Relaxed structures: Ta2Si

In Ta2Si, one Ta atom in 16 was replaced by Mg or Ru. All runs used one cell of 24 atoms, in which the atoms and the lattice relaxed.

Mg substituting for Ta in Ta2Si (I4/mcm), 1 in 16, relaxed in r2SCAN:
{"group": "Imm2", "cell": {"a": 8.789, "b": 10.069, "c": 8.704}, "sites": [["Mg", "2b", 0, 0.5, 0.3454], ["Si", "8e", 0.2482, 0.1261, 0.7493], ["Si", "8e", 0.2499, 0.1251, 0.2496], ["Ta", "2a", 0, 0, 0.335], ["Ta", "2a", 0, 0, 0.6621], ["Ta", "2b", 0, 0.5, 0.6657], ["Ta", "4c", 0.1594, 0, 0.0018], ["Ta", "4c", 0.1632, 0.5, 0.9996], ["Ta", "4d", 0, 0.2507, 0.8363], ["Ta", "4d", 0, 0.2511, 0.1635], ["Ta", "8e", 0.1605, 0.2522, 0.4984]]}

Mg substituting for Ta in Ta2Si (I4/mcm), 1 in 16, relaxed in PBEsol:
{"group": "Imm2", "cell": {"a": 8.747, "b": 10.046, "c": 8.661}, "sites": [["Mg", "2b", 0, 0.5, 0.3461], ["Si", "8e", 0.248, 0.1259, 0.7492], ["Si", "8e", 0.2498, 0.1252, 0.2495], ["Ta", "2a", 0, 0, 0.3353], ["Ta", "2a", 0, 0, 0.6614], ["Ta", "2b", 0, 0.5, 0.6664], ["Ta", "4c", 0.1587, 0, 0.0016], ["Ta", "4c", 0.1626, 0.5, 0.9993], ["Ta", "4d", 0, 0.2506, 0.8368], ["Ta", "4d", 0, 0.2514, 0.1632], ["Ta", "8e", 0.1602, 0.2521, 0.4985]]}

Mg substituting for Ta in Ta2Si (I4/mcm), 1 in 16, relaxed in r2SCAN+SOC:
{"group": "Imm2", "cell": {"a": 8.785, "b": 10.067, "c": 8.703}, "sites": [["Mg", "2b", 0, 0.5, 0.3452], ["Si", "8e", 0.248, 0.126, 0.7494], ["Si", "8e", 0.25, 0.1251, 0.2495], ["Ta", "2a", 0, 0, 0.335], ["Ta", "2a", 0, 0, 0.6618], ["Ta", "2b", 0, 0.5, 0.6652], ["Ta", "4c", 0.1593, 0, 0.0017], ["Ta", "4c", 0.1632, 0.5, 0.9995], ["Ta", "4d", 0, 0.2509, 0.8365], ["Ta", "4d", 0, 0.2511, 0.1635], ["Ta", "8e", 0.1606, 0.252, 0.4986]]}

Mg substituting for Ta in Ta2Si (I4/mcm), 1 in 16, relaxed in HSE06:
{"group": "Imm2", "cell": {"a": 8.791, "b": 10.061, "c": 8.702}, "sites": [["Mg", "2b", 0, 0.5, 0.3455], ["Si", "8e", 0.2479, 0.1262, 0.7493], ["Si", "8e", 0.25, 0.1251, 0.2497], ["Ta", "2a", 0, 0, 0.3345], ["Ta", "2a", 0, 0, 0.6632], ["Ta", "2b", 0, 0.5, 0.6654], ["Ta", "4c", 0.16, 0, 0.0022], ["Ta", "4c", 0.1638, 0.5, 0.9998], ["Ta", "4d", 0, 0.251, 0.1642], ["Ta", "4d", 0, 0.251, 0.8355], ["Ta", "8e", 0.1607, 0.2524, 0.4981]]}

Ru substituting for Ta in Ta2Si (I4/mcm), 1 in 16, relaxed in r2SCAN:
{"group": "Imm2", "cell": {"a": 8.682, "b": 10.076, "c": 8.684}, "sites": [["Ru", "2b", 0, 0.5, 0.1783], ["Si", "8e", 0.2442, 0.3762, 0.2464], ["Si", "8e", 0.2491, 0.3749, 0.7502], ["Ta", "2a", 0, 0, 0.1609], ["Ta", "2a", 0, 0, 0.8307], ["Ta", "2b", 0, 0.5, 0.8538], ["Ta", "4c", 0.1619, 0, 0.498], ["Ta", "4c", 0.1624, 0.5, 0.503], ["Ta", "4d", 0, 0.2461, 0.3365], ["Ta", "4d", 0, 0.2527, 0.6645], ["Ta", "8e", 0.1631, 0.2474, 0.9965]]}

Ru substituting for Ta in Ta2Si (I4/mcm), 1 in 16, relaxed in PBEsol:
{"group": "Imm2", "cell": {"a": 8.637, "b": 10.056, "c": 8.642}, "sites": [["Ru", "2b", 0, 0.5, 0.1771], ["Si", "8e", 0.2443, 0.3762, 0.2466], ["Si", "8e", 0.249, 0.3749, 0.7501], ["Ta", "2a", 0, 0, 0.1606], ["Ta", "2a", 0, 0, 0.8314], ["Ta", "2b", 0, 0.5, 0.8544], ["Ta", "4c", 0.1616, 0, 0.498], ["Ta", "4c", 0.162, 0.5, 0.5026], ["Ta", "4d", 0, 0.2461, 0.3369], ["Ta", "4d", 0, 0.2523, 0.6639], ["Ta", "8e", 0.1626, 0.2476, 0.9967]]}

Ru substituting for Ta in Ta2Si (I4/mcm), 1 in 16, relaxed in r2SCAN+SOC:
{"group": "Imm2", "cell": {"a": 8.678, "b": 10.079, "c": 8.679}, "sites": [["Ru", "2b", 0, 0.5, 0.1779], ["Si", "8e", 0.2443, 0.3762, 0.2465], ["Si", "8e", 0.2491, 0.375, 0.7503], ["Ta", "2a", 0, 0, 0.1607], ["Ta", "2a", 0, 0, 0.8309], ["Ta", "2b", 0, 0.5, 0.8536], ["Ta", "4c", 0.1618, 0, 0.4981], ["Ta", "4c", 0.1624, 0.5, 0.5029], ["Ta", "4d", 0, 0.2466, 0.3365], ["Ta", "4d", 0, 0.2526, 0.6643], ["Ta", "8e", 0.1631, 0.2474, 0.9966]]}

Ru substituting for Ta in Ta2Si (I4/mcm), 1 in 16, relaxed in HSE06:
{"group": "Imm2", "cell": {"a": 8.679, "b": 10.077, "c": 8.675}, "sites": [["Ru", "2b", 0, 0.5, 0.3195], ["Si", "8e", 0.2436, 0.3762, 0.254], ["Si", "8e", 0.2492, 0.3749, 0.7497], ["Ta", "2a", 0, 0, 0.339], ["Ta", "2a", 0, 0, 0.6709], ["Ta", "2b", 0, 0.5, 0.645], ["Ta", "4c", 0.1622, 0, 0.0018], ["Ta", "4c", 0.1627, 0.5, 0.9968], ["Ta", "4d", 0, 0.2458, 0.1642], ["Ta", "4d", 0, 0.2535, 0.8346], ["Ta", "8e", 0.1639, 0.2469, 0.504]]}
